Relaxed structures: YPtSi

One point defect at a time was put into YPtSi: Pt-on-Si antisite; Pt vacancy; Y interstitial. The perfect cell has 24 atoms. Its lattice was held, and the atoms relaxed.

YPtSi (Pnma), relaxed in SOGGA (VASP):
{"group": "Pnma", "cell": {"a": 6.893, "b": 4.251, "c": 7.369}, "sites": [["Pt", "4c", 0.1974, 0.25, 0.4142], ["Si", "4c", 0.1854, 0.75, 0.5877], ["Y", "4c", 0.0027, 0.75, 0.199]]}

A neutral Pt-on-Si antisite in YPtSi (Pnma), 24-atom cell, relaxed in r2SCAN (our DFT code):
24
Lattice="-7.012 4.2789 0 7.012 4.2789 0 0 4.2789 -7.4442" pbc="T T T"
Pt 1.946 5.349 -6.812
Pt -2.035 9.628 -6.806
Pt 2.152 9.628 -6.788
Si -2.179 5.349 -6.735
Y -0.058 7.579 -5.953
Y -0.058 11.676 -5.953
Y 3.511 7.377 -5.266
Y -3.501 7.599 -5.266
Pt -1.423 5.349 -4.369
Si 1.232 5.349 -4.401
Si 1.458 9.628 -4.363
Pt -1.334 9.628 -4.156
Pt 1.376 3.214 -3.101
Si -1.284 3.253 -3.068
Si -1.284 7.444 -3.068
Pt 1.376 7.484 -3.101
Y 3.467 5.349 -2.282
Y -3.458 5.349 -2.169
Y 0.032 1.07 -1.493
Y 0.009 5.349 -1.436
Pt -2.168 3.023 -0.724
Pt 4.844 3.395 -0.724
Si 2.196 3.203 -0.648
Si 2.196 7.494 -0.648

A neutral Pt-on-Si antisite in YPtSi (Pnma), 24-atom cell, relaxed in PBEsol (VASP):
24
Lattice="-6.923 4.2595 0 6.923 4.2595 0 0 4.2595 -7.3911" pbc="T T T"
Pt 1.94 5.324 -6.759
Pt -2.033 9.584 -6.754
Si -2.158 5.324 -6.69
Pt 2.142 9.584 -6.741
Y -0.057 7.534 -5.926
Y -0.057 11.633 -5.926
Y 3.465 7.345 -5.21
Y -3.458 7.564 -5.21
Si 1.206 5.324 -4.364
Pt -1.404 5.324 -4.339
Si 1.414 9.584 -4.336
Pt -1.291 9.584 -4.148
Pt 1.356 3.199 -3.069
Pt 1.356 7.45 -3.069
Si -1.262 3.237 -3.047
Si -1.262 7.412 -3.047
Y 3.431 5.324 -2.281
Y -3.416 5.324 -2.167
Y 0.032 1.065 -1.47
Y 0.001 5.324 -1.407
Pt -2.146 3.023 -0.72
Pt 4.777 3.367 -0.72
Si 2.174 3.19 -0.646
Si 2.174 7.458 -0.646

A neutral Pt-on-Si antisite in YPtSi (Pnma), 24-atom cell, relaxed in SOGGA (VASP):
24
Lattice="-6.8931 4.2514 0 6.8931 4.2514 0 0 4.2514 -7.3685" pbc="T T T"
Si -2.144 5.314 -6.669
Pt 1.94 5.314 -6.738
Pt -2.033 9.566 -6.733
Pt 2.145 9.566 -6.724
Y -0.054 7.514 -5.911
Y -0.054 11.617 -5.911
Y 3.45 7.333 -5.189
Y -3.443 7.547 -5.189
Pt -1.395 5.314 -4.323
Si 1.2 5.314 -4.348
Si 1.403 9.566 -4.328
Pt -1.273 9.566 -4.143
Pt 1.345 3.191 -3.059
Pt 1.345 7.438 -3.059
Si -1.258 3.228 -3.036
Si -1.258 7.4 -3.036
Y 3.416 5.314 -2.278
Y -3.404 5.314 -2.166
Y 0.032 1.063 -1.463
Y -0.003 5.314 -1.399
Pt -2.144 3.02 -0.715
Pt 4.75 3.357 -0.715
Si 2.164 3.184 -0.645
Si 2.164 7.445 -0.645

A neutral Pt vacancy in YPtSi (Pnma), 24-atom cell, relaxed in r2SCAN (our DFT code):
23
Lattice="-7.012 4.2789 0 7.012 4.2789 0 0 4.2789 -7.4442" pbc="T T T"
Si -2.282 9.628 -6.915
Si -2.18 5.349 -6.802
Pt 2.103 5.349 -6.792
Pt 2.102 9.628 -6.828
Y -0.039 7.595 -5.861
Y -0.039 11.66 -5.861
Y -3.517 7.48 -5.239
Y 3.495 7.496 -5.239
Pt -1.408 5.349 -4.383
Si 1.322 5.349 -4.407
Si 1.591 9.628 -4.361
Pt 1.327 3.196 -3.12
Pt 1.327 7.501 -3.12
Si -1.332 3.257 -3.031
Si -1.332 7.44 -3.031
Y -3.477 5.349 -2.215
Y 3.512 5.349 -2.233
Y 0.037 1.07 -1.518
Y 0.016 5.349 -1.479
Si 2.155 3.208 -0.653
Si 2.155 7.489 -0.653
Pt -2.072 3.18 -0.616
Pt -2.072 7.518 -0.616

A neutral Pt vacancy in YPtSi (Pnma), 24-atom cell, relaxed in PBEsol (VASP):
23
Lattice="-6.923 4.2595 0 6.923 4.2595 0 0 4.2595 -7.3911" pbc="T T T"
Si -2.249 9.584 -6.852
Pt 2.094 9.584 -6.777
Si -2.168 5.324 -6.749
Pt 2.069 5.324 -6.74
Y -0.042 7.567 -5.834
Y -0.042 11.6 -5.834
Y -3.474 7.455 -5.188
Y 3.449 7.453 -5.188
Pt -1.381 5.324 -4.353
Si 1.28 5.324 -4.37
Si 1.555 9.584 -4.329
Pt 1.311 3.178 -3.089
Pt 1.311 7.47 -3.089
Si -1.306 3.231 -3.019
Si -1.306 7.418 -3.019
Y -3.428 5.324 -2.208
Y 3.475 5.324 -2.246
Y 0.035 1.065 -1.483
Y 0.014 5.324 -1.459
Si 2.146 3.195 -0.651
Si 2.146 7.454 -0.651
Pt -2.059 3.167 -0.62
Pt -2.059 7.482 -0.62

A neutral Pt vacancy in YPtSi (Pnma), 24-atom cell, relaxed in SOGGA (VASP):
23
Lattice="-6.8931 4.2514 0 6.8931 4.2514 0 0 4.2514 -7.3685" pbc="T T T"
Si -2.246 9.566 -6.837
Pt 2.091 9.566 -6.754
Si -2.158 5.314 -6.727
Pt 2.061 5.314 -6.719
Y -0.044 7.554 -5.819
Y -0.044 11.578 -5.819
Y -3.459 7.442 -5.17
Y 3.434 7.438 -5.17
Si 1.269 5.314 -4.355
Pt -1.372 5.314 -4.337
Si 1.541 9.566 -4.316
Pt 1.307 3.172 -3.077
Pt 1.307 7.456 -3.077
Si -1.295 3.226 -3.008
Si -1.295 7.403 -3.008
Y -3.414 5.314 -2.204
Y 3.463 5.314 -2.246
Y 0.034 1.063 -1.476
Y 0.017 5.314 -1.451
Pt -2.055 3.161 -0.619
Si 2.14 3.189 -0.649
Si 2.14 7.44 -0.649
Pt -2.055 7.467 -0.619

A neutral Y interstitial in YPtSi (Pnma), 24-atom cell, relaxed in r2SCAN (our DFT code):
25
Lattice="-7.012 4.2789 0 7.012 4.2789 0 0 4.2789 -7.4442" pbc="T T T"
Pt 1.712 5.349 -6.875
Si -2.264 5.349 -6.815
Si -1.708 9.628 -6.829
Pt 2.108 9.628 -6.793
Y 0.033 7.483 -5.944
Y 0.033 11.772 -5.944
Y 3.523 7.091 -5.578
Y -3.489 7.885 -5.578
Y -3.596 5.349 -4.262
Pt -0.951 5.349 -4.281
Si 1.472 5.349 -4.33
Pt -1.461 9.628 -4.341
Si 0.871 9.628 -4.305
Pt 1.573 3.146 -3.153
Pt 1.573 7.551 -3.153
Si -1.624 3.25 -3.134
Si -1.624 7.448 -3.134
Y 3.524 5.349 -2.204
Y -0.084 1.07 -1.583
Y -3.478 5.349 -1.555
Y 0.075 5.349 -1.591
Pt -1.918 3.157 -0.654
Si 2.035 3.286 -0.701
Si 2.035 7.411 -0.701
Pt -1.918 7.541 -0.654

A neutral Y interstitial in YPtSi (Pnma), 24-atom cell, relaxed in PBEsol (VASP):
25
Lattice="-6.923 4.2595 0 6.923 4.2595 0 0 4.2595 -7.3911" pbc="T T T"
Si -2.238 5.324 -6.751
Pt 1.72 5.324 -6.827
Si -1.695 9.584 -6.783
Pt 2.052 9.584 -6.726
Y 0.033 7.44 -5.923
Y 0.033 11.728 -5.923
Y 3.478 7.076 -5.511
Y -3.445 7.832 -5.511
Pt -0.948 5.324 -4.278
Si 1.473 5.324 -4.3
Pt -1.48 9.584 -4.318
Si 0.835 9.584 -4.301
Y -3.567 5.324 -4.22
Pt 1.494 3.132 -3.133
Si -1.53 3.228 -3.102
Si -1.53 7.42 -3.102
Pt 1.494 7.516 -3.133
Y 3.485 5.324 -2.195
Y -0.072 1.065 -1.555
Y -3.43 5.324 -1.575
Y 0.08 5.324 -1.571
Si 2.051 3.274 -0.698
Si 2.051 7.375 -0.698
Pt -1.925 3.144 -0.644
Pt -1.925 7.505 -0.644

A neutral Y interstitial in YPtSi (Pnma), 24-atom cell, relaxed in SOGGA (VASP):
25
Lattice="-6.8931 4.2514 0 6.8931 4.2514 0 0 4.2514 -7.3685" pbc="T T T"
Pt 1.732 5.314 -6.808
Si -1.702 9.566 -6.764
Si -2.228 5.314 -6.729
Pt 2.037 9.566 -6.704
Y 0.032 7.423 -5.911
Y 0.032 11.708 -5.911
Y 3.464 7.074 -5.481
Y -3.43 7.806 -5.481
Pt -0.95 5.314 -4.268
Si 1.47 5.314 -4.291
Pt -1.485 9.566 -4.309
Si 0.821 9.566 -4.292
Y -3.56 5.314 -4.209
Pt 1.465 3.128 -3.125
Si -1.489 3.217 -3.087
Si -1.489 7.412 -3.087
Pt 1.465 7.501 -3.125
Y 3.471 5.314 -2.191
Y -3.414 5.314 -1.594
Y 0.082 5.314 -1.561
Y -0.067 1.063 -1.54
Si 2.059 3.266 -0.695
Si 2.059 7.363 -0.695
Pt -1.932 3.141 -0.64
Pt -1.932 7.488 -0.64
